Monoclinic Ta2NbW2C5 from first principles

The starting structure is that of TaC (Fm-3m), with 1/5 of the Ta replaced by Nb and 2/5 of the Ta replaced by W in one ordered arrangement.

VASP relaxed the cell in r2SCAN, with PBE PAW potentials (C, Nb_sv, Ta_pv, W_sv), a 520 eV cutoff, Gaussian smearing of 0.1 eV. A copy was also relaxed with PBEsol (GPAW).

Computing times, on virtual CPUs of a shared Intel Xeon server
Method | k-points | One run
r2SCAN (VASP) | 11×11×11 | not given
r2SCAN (GPAW) | 11×11×11 | 32 min on 8 CPUs
PBEsol (GPAW) | 11×11×11 | 9.3 min on 8 CPUs
One run is the wall time to compute the 10-atom cell from scratch, at fixed geometry with those k-points, plus any analysis of its bands, orbitals and charges, which differs between methods.

A machine-learned potential finds that this structure, once disturbed, distorts and gains at least 5 meV per atom. The formation energy's elemental references include diamond-cubic C. The density of states is a broadened average over interpolated bands, and can be 20% or more from the value at the Fermi level itself. The k-mesh alone can make changes of about 3% in the density of states, so its trend here is hardly resolved.

Method | Formation energy (eV/atom) | Volume per atom (Å³) | Density of states at E_F (states/eV per atom)
r2SCAN | −0.343 | 10.89 | 0.39
PBEsol | −0.339 | 10.66 | 0.39

It has no band gap in r2SCAN, and the states at the Fermi level are mainly W d and Ta d.

At 0 K, the machine-learned potential PET-OMAD-S finds it unstable, with imaginary vibration in a supercell of 40 atoms (down to 108i cm⁻¹).

The crystal is monoclinic (C2/m). Its primitive cell in JSON:
{"lattice_angstrom": [[0.0, -3.1272, 0.0], [2.5427, 1.5636, 4.5393], [-5.1224, 1.5636, 4.5457]], "species": ["C", "C", "C", "C", "C", "Nb", "Ta", "Ta", "W", "W"], "fractional": [[0.7033, 0.1053, 0.3013], [0.0997, 0.3031, 0.8964], [0.5, 0.5, 0.5], [0.9003, 0.6969, 0.1036], [0.2967, 0.8947, 0.6987], [0.5, 0.0, 0.0], [0.9015, 0.2046, 0.5985], [0.0985, 0.7954, 0.4015], [0.2923, 0.3991, 0.1855], [0.7077, 0.6009, 0.8145]]}